Relaxed structures: BiAsSe2Te

Biaxial strain was applied to a sheet of BiAsSe2Te in its plane. Positive strain is tensile. Only the atoms relaxed in the strained cells.

A sheet of BiAsSe2Te, -2% biaxial strain in its plane, relaxed in PBE (GPAW):
5
Lattice="3.9901 0 0 -1.9951 3.4555 0 0 0 20.0157" pbc="T T F"
Se 1.995 1.152 6.408
Bi 0 2.304 8.081
Te 0 0 10.378
As 1.995 1.152 12.254
Se 0 2.304 13.605

A sheet of BiAsSe2Te, -1% biaxial strain in its plane, relaxed in PBE (GPAW):
5
Lattice="4.0308 0 0 -2.0154 3.4908 0 0 0 20.0157" pbc="T T F"
Se 2.015 1.164 6.444
Bi 0 2.327 8.096
Te 0 0 10.374
As 2.015 1.164 12.239
Se 0 2.327 13.573

A sheet of BiAsSe2Te, +1% biaxial strain in its plane, relaxed in PBE (GPAW):
5
Lattice="4.1123 0 0 -2.0561 3.5613 0 0 0 20.0157" pbc="T T F"
Se 2.056 1.187 6.513
Bi 0 2.374 8.125
Te 0 0 10.369
As 2.056 1.187 12.21
Se 0 2.374 13.509

A sheet of BiAsSe2Te, +2% biaxial strain in its plane, relaxed in PBE (GPAW):
5
Lattice="4.153 0 0 -2.0765 3.5966 0 0 0 20.0157" pbc="T T F"
Se 2.076 1.199 6.547
Bi 0 2.398 8.14
Te 0 0 10.366
As 2.076 1.199 12.195
Se 0 2.398 13.477
